Computed properties of Ag4In3SnSb4 (Pm)

This crystal was modelled from AgInSb (Ima2; itself made from AgIn2 by substitution) by replacing 25% of the In by Sn in an ordered pattern.

The geometry is from PBEsol (420 eV cutoff) under symmetry constraints. Values from the machine-learned potential PET-OMAD-S and r2SCAN follow a separate relaxation.

Computing times, on virtual CPUs of a shared AMD EPYC server
Method | k-points | One run
PBEsol | 5×5×5 | 98 s on 1 CPU
r2SCAN | 5×5×5 | 78 s on 1 CPU
PET-OMAD-S | n/a | under 1 s on 1 CPU
One run is the wall time to compute the 12-atom cell from scratch, at fixed geometry with those k-points, plus any analysis of its bands, orbitals and charges, which differs between methods.

PBEsol: This metal's shear constants change too much with the k-mesh or smearing to give. The density of states is a broadened average over interpolated bands, and can be 20% or more from the value at the Fermi level itself. A review of the runs doubts the density of states from PBEsol and r2SCAN, as the k-mesh, or the interpolation on it, may be too coarse.

Monoclinic, Pm (No. 6), with a = 6.878 Å, b = 5.804 Å, c = 6.880 Å, β = 90.8°
Ag 2c (0.999, 0.248, 0.251), 2c (0.503, 0.249, 0.750)
Sn 1b (0.654, 1/2, 0.101)
In 1a (0.162, 0, 0.591), 1b (0.842, 1/2, 0.596), 1a (0.337, 0, 0.086)
Sb 1b (0.163, 1/2, 0.910), 1a (0.658, 0, 0.398), 1b (0.335, 1/2, 0.415), 1a (0.845, 0, 0.900)

Method | Formation energy (eV/atom) | Volume per atom (Å³) | Bulk modulus (GPa) | Density of states within 0.4 eV of E_F (states/eV per atom)
PBEsol | 0.027 | 22.89 | 70 | 0.40
PET-OMAD-S | 0.019 | 22.71 | 68 | n/a
r2SCAN | 0.102 | 24.00 | n/a | 0.40

It has no band gap in PBEsol.

At 0 K, PBEsol finds no imaginary vibration at the zone centre, though r2SCAN finds a vibration that is very soft or unstable. In PBEsol it is unstable against its elements.